InGeAsS (P3m1)

The starting structure is a calculated one from the Alexandria database (agm005191083).

VASP relaxed the cell in r2SCAN+D3(BJ), with PBE PAW potentials (S, Ge_d, As, In_d), a 500 eV cutoff, Gaussian smearing of 0.02 eV. A copy was also relaxed with the hybrid HSE06+D3(BJ) (VASP).

Computing times, on virtual CPUs of a shared Intel Xeon server
Method | k-points | One run
r2SCAN+D3(BJ) (VASP) | 8×8×4 | 84 s on 1 CPU
mBEEF (VASP) | 8×8×4 | 96 s on 1 CPU
r2SCAN+rVV10 (VASP) | 8×8×4 | 2.5 min on 1 CPU
CAM-B3LYP (VASP) | 5×5×2 | 10 min on 1 CPU
HSE06+D3(BJ) (VASP) | 4×4×2 | 2 min on 2 CPUs
One run is the wall time to compute the 4-atom cell from scratch, at fixed geometry with those k-points, plus any analysis of its bands, orbitals and charges, which differs between methods. Semilocal runs correct the energies, forces and stresses of HSE06+D3(BJ) (VASP) for a coarse k-mesh, and a single run's time leaves them out.

The formation energy's elemental references include the S8 molecule. A mobility here is the drift mobility that phonons alone allow, with no impurities, defects or alloy disorder; a Hall mobility can be 0.6 to 2 times that. It is from the Boltzmann equation at the r2SCAN+D3(BJ) geometry, with bands fitted to a separate HSE06 run and spin–orbit coupling added. The phonons and couplings are PBEsol's, as the program for them takes no meta-GGA. The phonons are adjusted to match the speeds of sound and zone-centre vibrations of r2SCAN+D3(BJ) (VASP), and PBEsol's permittivity is lowered by a rule tuned to measured ones. In tests with r2SCAN the mobility was 0.7 to 1.2 times the highest measured one for the purest crystals (Si, Ge, GaAs and InP). Across 33 crystals this ratio was typically 1.3, as it was with PBEsol, and between 0.8 and 5 in four cases out of five. A change of under about 10% can be numerical. For electrons, two kinds of valley lie so close in energy that HSE06's usual error could change the mobility greatly. HSE06+D3(BJ) (VASP): In tests on layered crystals, this functional made a layer's own lattice about 1% too small, and put the layers about 3% too close. The HSE06+D3(BJ) k-mesh is coarse, which can put its gap about 0.05 eV off.

The crystal is trigonal (P3m1). Its primitive cell in fractional coordinates:
a, b, c = 3.822, 3.822, 7.968 Å; α, β, γ = 90°, 90°, 120°
S 0.6667 0.3333 0.8403
Ge 0 0 0.3189
As 0.3333 0.6667 0.4579
In 0 0 0.9898

Property | r2SCAN+D3(BJ) | HSE06+D3(BJ)
Band gap (eV) | 0.83 | 1.09
Formation energy (eV/atom) | −0.369 | −0.328
Volume per atom (Å³) | 25.19 | 23.98
Electron mobility at 300 K (mean over directions), in cm²/(V s) | 1680 | n/a

In r2SCAN+D3(BJ) the gap is indirect. CAM-B3LYP typically makes a semiconductor's gap 2.5 eV too wide. The hybrid CAM-B3LYP in the program VASP disagrees on the band gap, giving 3.40 eV. LDA in the program GPAW disagrees on the band gap, giving 0.23 eV.

At 0 K, r2SCAN+D3(BJ) finds no imaginary vibration at the zone centre.